Relaxed structures: TiCo

In TiCo, one Ti atom in 16 was replaced by Mg, Zr or W. All runs used one cell of 32 atoms, in which the atoms and the lattice relaxed.

Mg substituting for Ti in TiCo (Pm-3m), 1 in 16, spin-polarized, relaxed in PBEsol (VASP):
{"group": "Fm-3m", "cell": {"a": 11.747}, "sites": [["Co", "32f", 0.1236, 0.1236, 0.3764], ["Co", "32f", 0.1289, 0.1289, 0.1289], ["Mg", "4a", 0, 0, 0], ["Ti", "4b", 0, 0, 0.5], ["Ti", "8c", 0.25, 0.25, 0.25], ["Ti", "24d", 0, 0.25, 0.25], ["Ti", "24e", 0, 0, 0.2471]]}

Zr substituting for Ti in TiCo (Pm-3m), 1 in 16, spin-polarized, relaxed in PBEsol (VASP):
{"group": "Fm-3m", "cell": {"a": 11.798}, "sites": [["Co", "32f", 0.1244, 0.1244, 0.3756], ["Co", "32f", 0.1288, 0.1288, 0.1288], ["Ti", "4b", 0, 0, 0.5], ["Ti", "8c", 0.25, 0.25, 0.25], ["Ti", "24d", 0, 0.25, 0.25], ["Ti", "24e", 0, 0, 0.2528], ["Zr", "4a", 0, 0, 0]]}

W substituting for Ti in TiCo (Pm-3m), 1 in 16, spin-polarized, relaxed in PBEsol (VASP):
{"group": "Fm-3m", "cell": {"a": 11.747}, "sites": [["Co", "32f", 0.1245, 0.1245, 0.3755], ["Co", "32f", 0.1274, 0.1274, 0.1274], ["Ti", "4b", 0, 0, 0.5], ["Ti", "8c", 0.25, 0.25, 0.25], ["Ti", "24d", 0, 0.25, 0.25], ["Ti", "24e", 0, 0, 0.2465], ["W", "4a", 0, 0, 0]]}
